Relaxed structures: AuAlS2

Films of AuAlS2 with (110) faces were cut to different thicknesses. Each has the bulk's composition, and bare surfaces. Indices refer to the conventional cell of the ordered crystal (P2/c). The in-plane lattice was held at the bulk's, and all atoms relaxed.

AuAlS2 (P2/c), relaxed in HSE06:
{"group": "P2/c", "cell": {"a": 6.956, "b": 3.549, "c": 6.152, "beta": 97.47}, "sites": [["Al", "2f", 0.5, 0.2333, 0.25], ["Au", "2a", 0, 0, 0], ["S", "4g", 0.3141, 0.2461, 0.5523]]}

AuAlS2 (P2/c), relaxed in r2SCAN+D4:
{"group": "P2/c", "cell": {"a": 6.948, "b": 3.532, "c": 6.1, "beta": 97.27}, "sites": [["Al", "2f", 0.5, 0.2326, 0.25], ["Au", "2a", 0, 0, 0], ["S", "4g", 0.3132, 0.2482, 0.553]]}

The (110) surface of AuAlS2 (P2/c), 6.3 Å film, relaxed in HSE06:
16
Lattice="6.1518 -0.0072 0 -0.8954 7.7574 0 0 0 18.8911" pbc="T T F"
S 1.546 3.311 4.755
S 4.607 5.369 5.83
Al 3.019 3.812 6.288
Al 0.128 3.891 6.323
Au 4.22 7.626 6.319
S 4.708 2.174 6.766
S 1.601 4.529 7.937
Au 4.634 1.48 8.969
Au 1.512 3.383 9.922
S 4.545 0.335 10.954
S 1.438 2.69 12.125
Al 6.018 0.972 12.568
Al 3.127 1.052 12.603
Au 1.031 4.995 12.573
S 0.643 7.252 13.061
S 4.6 1.553 14.136

The (110) surface of AuAlS2 (P2/c), 6.3 Å film, relaxed in PBEsol:
16
Lattice="6.0834 0.0001 0 -0.8763 7.7166 0 0 0 18.8911" pbc="T T F"
S 1.517 3.529 4.86
S 4.547 5.606 5.912
Al 2.972 4.032 6.415
Au 5.043 0.096 6.48
Al 0.126 4.113 6.454
S 4.651 2.394 6.886
S 1.582 4.742 8.097
Au 4.598 1.523 9.011
Au 1.486 3.323 9.88
S 4.502 0.104 10.794
S 1.433 2.452 12.005
Al 5.958 0.733 12.437
Au 1.04 4.75 12.411
Al 3.111 0.814 12.476
S 0.661 6.957 12.979
S 4.566 1.317 14.031

The (110) surface of AuAlS2 (P2/c), 6.3 Å film, relaxed in r2SCAN:
16
Lattice="6.134 -0.0013 0 -0.8853 7.7653 0 0 0 18.8911" pbc="T T F"
S 1.541 3.562 4.841
S 4.595 5.615 5.934
Au 5.096 0.095 6.438
Al 3.006 4.05 6.387
Al 0.133 4.123 6.425
S 4.692 2.415 6.855
S 1.599 4.72 8.068
Au 4.624 1.552 9.003
Au 1.509 3.323 9.888
S 4.534 0.155 10.823
S 1.44 2.46 12.036
Al 3.127 0.825 12.504
Al 5.999 0.752 12.466
Au 1.037 4.78 12.453
S 0.652 7.025 12.957
S 4.592 1.313 14.05

The (110) surface of AuAlS2 (P2/c), 6.3 Å film, relaxed in r2SCAN+D4:
16
Lattice="6.1001 -0.0002 0 -0.879 7.7446 0 0 0 18.8911" pbc="T T F"
S 1.59 3.598 4.912
S 4.634 5.694 5.965
Al 3.052 4.128 6.443
Au 5.131 0.186 6.493
Al 0.197 4.207 6.489
S 4.726 2.504 6.937
S 1.659 4.825 8.125
Au 4.584 1.553 9.045
Au 1.516 3.31 9.846
S 4.441 0.038 10.766
S 1.374 2.359 11.954
Al 3.048 0.736 12.448
Al 5.903 0.656 12.402
Au 0.969 4.678 12.398
S 0.587 6.914 12.926
S 4.51 1.265 13.979

The (110) surface of AuAlS2 (P2/c), 9.4 Å film, relaxed in HSE06:
24
Lattice="6.1518 -0.0072 0 -0.8954 7.7574 0 0 0 22.0304" pbc="T T F"
S 2.176 6.285 6.309
S -0.441 4.172 7.015
Al 3.902 5.462 7.329
Au 5.767 1.894 7.624
Al 0.93 5.763 8.134
S 5.151 7.341 8.131
Au 2.795 1.924 8.619
S 2.665 4.272 8.898
S 2.097 7.577 9.583
Al 4.244 7.108 10.338
S -0.154 5.491 10.502
Au -0.004 3.247 11.015
Au 3.072 3.244 11.015
S 0.147 1.003 11.528
Al 1.005 7.137 11.692
S 3.152 6.668 12.448
S 3.479 2.215 13.132
Au 3.35 4.563 13.412
Al 5.214 0.724 13.897
S 0.098 6.904 13.9
Au 0.377 4.594 14.407
Al 2.242 1.025 14.702
S 0.433 2.322 15.016
S 3.968 0.203 15.721

The (110) surface of AuAlS2 (P2/c), 9.4 Å film, relaxed in PBEsol:
24
Lattice="6.0834 0.0001 0 -0.8763 7.7166 0 0 0 22.0304" pbc="T T F"
S 2.179 6.322 6.324
S -0.367 4.176 7.029
Al 3.908 5.493 7.342
Au 5.731 1.971 7.783
Al 0.96 5.788 8.173
S 5.136 7.379 8.165
Au 2.796 1.962 8.626
S 2.686 4.297 8.922
S 2.076 7.583 9.583
Al 4.208 7.06 10.334
S -0.121 5.453 10.479
Au 0 3.231 11.015
Au 3.042 3.231 11.015
S 0.121 1.008 11.552
Al 1 7.118 11.696
S 3.131 6.595 12.447
S 3.398 2.164 13.109
Au 3.288 4.5 13.404
Al 5.124 0.673 13.857
S 0.071 6.799 13.865
Au 0.353 4.49 14.247
Al 2.176 0.968 14.688
S 0.367 2.285 15.001
S 3.905 0.139 15.706

The (110) surface of AuAlS2 (P2/c), 9.4 Å film, relaxed in r2SCAN:
24
Lattice="6.134 -0.0013 0 -0.8853 7.7653 0 0 0 22.0304" pbc="T T F"
S 2.186 6.332 6.306
S -0.413 4.191 7.021
Al 3.91 5.496 7.317
Au 5.761 1.939 7.701
Al 0.949 5.797 8.137
S 5.152 7.376 8.134
Au 2.796 1.954 8.626
S 2.68 4.308 8.894
S 2.098 7.614 9.588
Al 4.242 7.122 10.335
S -0.141 5.495 10.502
Au -0.001 3.251 11.015
Au 3.066 3.25 11.015
S 0.14 1.007 11.528
Al 1.006 7.144 11.696
S 3.149 6.652 12.442
S 3.452 2.192 13.136
Au 3.336 4.546 13.404
Al 5.184 0.703 13.893
S 0.095 6.889 13.896
Au 0.371 4.562 14.329
Al 2.222 1.004 14.714
S 0.412 2.311 15.01
S 3.947 0.168 15.725

The (110) surface of AuAlS2 (P2/c), 9.4 Å film, relaxed in r2SCAN+D4:
24
Lattice="6.1001 -0.0002 0 -0.879 7.7446 0 0 0 22.0304" pbc="T T F"
S 2.177 6.348 6.318
S -0.395 4.193 7.028
Al 3.898 5.5 7.32
Au 5.74 1.952 7.727
S 5.132 7.373 8.147
Al 0.951 5.804 8.154
Au 2.777 1.966 8.623
S 2.678 4.319 8.904
S 2.087 7.611 9.595
Al 4.22 7.1 10.335
S -0.136 5.481 10.5
Au 0 3.242 11.015
Au 3.05 3.242 11.015
S 0.136 1.004 11.53
Al 1.001 7.129 11.695
S 3.134 6.618 12.435
S 3.422 2.165 13.126
Au 3.323 4.519 13.407
Al 5.149 0.681 13.877
S 0.089 6.856 13.884
Au 0.36 4.532 14.303
Al 2.202 0.985 14.71
S 0.395 2.291 15.002
S 3.923 0.136 15.713

The (110) surface of AuAlS2 (P2/c), 12.6 Å film, relaxed in HSE06:
32
Lattice="6.1518 -0.0072 0 -0.8954 7.7574 0 0 0 25.1697" pbc="T T F"
S 2.166 6.282 6.332
S -0.409 4.239 7.075
Al 3.929 5.526 7.321
Au 5.763 1.961 7.606
S 5.156 7.405 8.042
Al 0.948 5.884 8.213
Au 2.977 2.244 8.85
S 2.78 4.583 9.138
S 2.983 0.037 9.56
Al 4.209 7.041 10.192
S -0.071 5.659 10.522
Au -0.137 3.385 10.98
S -0.048 1.082 11.346
Au 2.94 3.486 11.334
Al 1.097 7.529 11.724
S 3.141 6.432 12.31
S 3.002 1.679 12.86
Al 5.045 0.582 13.446
Au 3.202 4.625 13.836
S 0.039 7.036 13.824
Au 0.127 4.733 14.19
S 0.061 2.459 14.647
Al 1.933 1.07 14.978
S 4.055 0.316 15.609
S 3.362 3.528 16.032
Au 3.165 5.867 16.32
Al 5.194 2.226 16.957
S 0.986 0.706 17.128
Au 0.379 6.15 17.563
Al 2.214 2.585 17.849
S 0.399 3.879 18.095
S 3.976 1.829 18.838

The (110) surface of AuAlS2 (P2/c), 12.6 Å film, relaxed in PBEsol:
32
Lattice="6.0834 0.0001 0 -0.8763 7.7166 0 0 0 25.1697" pbc="T T F"
S 2.18 6.289 6.333
S -0.304 4.233 7.108
Al 3.953 5.539 7.316
Au 5.742 2.019 7.759
S 5.15 7.422 8.06
Al 1 5.931 8.257
Au 3.069 2.32 8.901
S 2.844 4.66 9.202
S 2.954 0.106 9.557
Al 4.16 6.946 10.177
S -0.011 5.625 10.538
Au -0.096 3.365 10.991
S -0.059 1.073 11.332
Au 2.926 3.49 11.359
Al 1.086 7.503 11.73
S 3.124 6.394 12.308
S 2.96 1.683 12.862
Al 4.998 0.574 13.439
Au 3.157 4.587 13.811
S 0.059 7.003 13.838
Au 0.097 4.711 14.179
S 0.011 2.451 14.632
Al 1.923 1.13 14.993
S 4.006 0.254 15.613
S 3.239 3.417 15.968
Au 3.015 5.757 16.269
Al 5.083 2.146 16.913
S 0.933 0.655 17.11
Au 0.341 6.057 17.41
Al 2.131 2.538 17.854
S 0.304 3.843 18.062
S 3.904 1.787 18.837

The (110) surface of AuAlS2 (P2/c), 12.6 Å film, relaxed in r2SCAN:
32
Lattice="6.134 -0.0013 0 -0.8853 7.7653 0 0 0 25.1697" pbc="T T F"
S 2.18 6.328 6.319
S -0.376 4.259 7.081
Al 3.939 5.56 7.307
Au 5.761 2.007 7.683
S 5.161 7.442 8.042
Al 0.971 5.923 8.21
Au 2.982 2.276 8.865
S 2.798 4.619 9.131
S 2.976 0.066 9.558
Al 4.21 7.061 10.188
S -0.053 5.673 10.529
Au -0.125 3.402 10.996
S -0.047 1.094 11.342
Au 2.942 3.496 11.343
Al 1.1 7.541 11.726
S 3.142 6.444 12.304
S 2.99 1.682 12.866
Al 5.032 0.585 13.443
Au 3.19 4.63 13.827
S 0.046 7.034 13.828
Au 0.123 4.725 14.174
S 0.051 2.455 14.641
Al 1.922 1.065 14.982
S 4.041 0.295 15.611
S 3.334 3.507 16.038
Au 3.15 5.85 16.305
Al 5.161 2.203 16.96
S 0.972 0.684 17.128
Au 0.372 6.119 17.487
Al 2.193 2.566 17.862
S 0.374 3.868 18.088
S 3.952 1.798 18.85

The (110) surface of AuAlS2 (P2/c), 12.6 Å film, relaxed in r2SCAN+D4:
32
Lattice="6.1001 -0.0002 0 -0.879 7.7446 0 0 0 25.1697" pbc="T T F"
S 2.18 6.343 6.332
S -0.346 4.263 7.102
Al 3.936 5.564 7.31
Au 5.753 2.021 7.721
S 5.146 7.437 8.06
Al 0.983 5.938 8.231
Au 2.976 2.293 8.872
S 2.807 4.639 9.147
S 2.96 0.084 9.568
Al 4.184 7.027 10.193
S -0.04 5.659 10.543
Au -0.115 3.392 11.004
S -0.05 1.087 11.34
Au 2.931 3.493 11.347
Al 1.091 7.524 11.731
S 3.126 6.425 12.305
S 2.974 1.68 12.865
Al 5.009 0.581 13.438
Au 3.168 4.612 13.822
S 0.049 7.019 13.83
Au 0.115 4.714 14.166
S 0.04 2.446 14.627
Al 1.915 1.079 14.977
S 4.019 0.276 15.602
S 3.293 3.467 16.022
Au 3.123 5.813 16.297
Al 5.117 2.168 16.939
S 0.954 0.669 17.11
Au 0.347 6.085 17.449
Al 2.164 2.542 17.859
S 0.345 3.843 18.068
S 3.92 1.762 18.838

The (110) surface of AuAlS2 (P2/c), 15.7 Å film, relaxed in HSE06:
40
Lattice="6.1518 -0.0072 0 -0.8954 7.7574 0 0 0 28.3091" pbc="T T F"
S 2.142 6.436 6.261
S -0.413 4.358 7.025
Al 3.916 5.66 7.223
Au 5.738 2.085 7.579
S 5.138 7.52 7.977
Al 0.938 6.032 8.147
Au 3.071 2.516 9.143
S 2.853 4.865 9.145
S 2.968 0.225 9.574
Al 4.144 7.009 10.089
S -0.071 5.719 10.467
Au -0.134 3.419 10.858
S -0.095 1.102 11.252
Au 2.98 3.794 11.627
Al 1.052 7.595 11.69
S 3.076 6.414 12.296
S 2.978 1.728 12.801
Al 5.039 0.62 13.347
S 0.028 7.178 13.818
Au -0.006 4.871 14.155
Au 3.07 4.867 14.155
S -0.04 2.564 14.491
Al 1.997 1.357 14.962
S 4.057 0.249 15.508
S 3.064 3.32 16.013
Al 5.089 2.14 16.619
Au 3.16 5.941 16.682
S 0.979 0.882 17.057
Au 0.123 6.323 17.451
S 0.06 4.022 17.842
Al 1.996 2.726 18.22
S 4.068 1.752 18.735
S 3.287 4.869 19.164
Au 3.069 7.218 19.166
Al 5.203 3.703 20.162
S 1.002 2.215 20.332
Au 0.402 7.65 20.73
Al 2.224 4.074 21.086
S 0.402 5.384 21.284
S 3.998 3.299 22.048

The (110) surface of AuAlS2 (P2/c), 15.7 Å film, relaxed in PBEsol:
40
Lattice="6.0834 0.0001 0 -0.8763 7.7166 0 0 0 28.3091" pbc="T T F"
S 2.138 6.491 6.263
S -0.335 4.384 7.051
Al 3.914 5.706 7.225
Au 5.678 2.179 7.752
S 5.113 7.572 8.008
Al 0.969 6.094 8.182
Au 3.133 2.581 9.214
S 2.876 4.913 9.163
S 2.942 0.292 9.58
Al 4.109 6.97 10.094
S -0.024 5.702 10.474
Au -0.108 3.414 10.848
S -0.091 1.118 11.255
Au 2.946 3.813 11.665
Al 1.055 7.566 11.694
S 3.064 6.371 12.286
S 2.942 1.739 12.801
Al 4.988 0.632 13.347
S 0.047 7.132 13.823
Au 0 4.846 14.155
Au 3.042 4.846 14.155
S -0.047 2.56 14.487
Al 1.972 1.343 14.962
S 4.018 0.236 15.508
S 3.02 3.321 16.023
Al 5.029 2.126 16.615
Au 3.137 5.879 16.645
S 0.967 0.857 17.054
Au 0.108 6.278 17.461
S 0.024 3.989 17.836
Al 1.974 2.722 18.215
S 4.018 1.683 18.729
S 3.208 4.779 19.146
Au 2.951 7.111 19.095
Al 5.114 3.597 20.127
S 0.97 2.12 20.301
Au 0.405 7.513 20.557
Al 2.17 3.986 21.084
S 0.335 5.308 21.258
S 3.946 3.2 22.046

The (110) surface of AuAlS2 (P2/c), 15.7 Å film, relaxed in r2SCAN:
40
Lattice="6.134 -0.0013 0 -0.8853 7.7653 0 0 0 28.3091" pbc="T T F"
S 2.159 6.58 6.206
S -0.376 4.445 6.983
Al 3.93 5.774 7.159
Au 5.73 2.202 7.638
S 5.146 7.625 7.961
Al 0.964 6.131 8.094
S 2.882 4.969 9.069
Au 3.093 2.623 9.175
S 2.968 0.319 9.563
Al 4.139 7.05 10.059
S -0.045 5.763 10.434
Au -0.11 3.46 10.843
S -0.09 1.138 11.245
Au 2.995 3.827 11.676
Al 1.057 7.619 11.668
S 3.079 6.421 12.25
S 2.972 1.734 12.806
Al 5.032 0.634 13.337
S 0.039 7.182 13.807
Au -0.001 4.876 14.155
Au 3.066 4.876 14.155
S -0.041 2.571 14.503
Al 1.985 1.352 14.972
S 4.045 0.252 15.503
S 3.053 3.33 16.059
Al 5.075 2.132 16.641
Au 3.137 5.924 16.633
S 0.973 0.85 17.064
Au 0.107 6.292 17.466
S 0.043 3.99 17.875
Al 1.993 2.701 18.25
S 4.049 1.667 18.746
Au 3.039 7.128 19.134
S 3.249 4.783 19.24
Al 5.167 3.62 20.215
S 0.986 2.127 20.348
Au 0.402 7.549 20.672
Al 2.202 3.977 21.15
S 0.374 5.307 21.326
S 3.972 3.172 22.103

The (110) surface of AuAlS2 (P2/c), 15.7 Å film, relaxed in r2SCAN+D4:
40
Lattice="6.1001 -0.0002 0 -0.879 7.7446 0 0 0 28.3091" pbc="T T F"
S 2.159 6.589 6.232
S -0.349 4.446 7.018
Al 3.923 5.772 7.179
Au 5.719 2.213 7.686
S 5.129 7.617 7.992
Al 0.975 6.144 8.128
S 2.878 4.966 9.091
Au 3.073 2.62 9.183
S 2.95 0.321 9.579
Al 4.12 7.028 10.079
S -0.037 5.75 10.463
Au -0.102 3.454 10.866
S -0.09 1.135 11.256
Au 2.973 3.822 11.677
Al 1.051 7.601 11.683
S 3.066 6.408 12.262
S 2.955 1.735 12.809
Al 5.005 0.634 13.341
S 0.043 7.164 13.816
Au 0 4.863 14.155
Au 3.05 4.863 14.155
S -0.043 2.563 14.493
Al 1.974 1.348 14.968
S 4.024 0.247 15.5
S 3.033 3.318 16.047
Al 5.048 2.126 16.626
Au 3.127 5.905 16.632
S 0.969 0.847 17.053
Au 0.102 6.273 17.443
S 0.036 3.976 17.846
Al 1.98 2.698 18.23
S 4.029 1.661 18.73
Au 3.027 7.106 19.126
S 3.222 4.761 19.219
Al 5.125 3.582 20.181
S 0.971 2.109 20.317
Au 0.381 7.514 20.624
Al 2.176 3.954 21.13
S 0.349 5.28 21.291
S 3.941 3.137 22.077
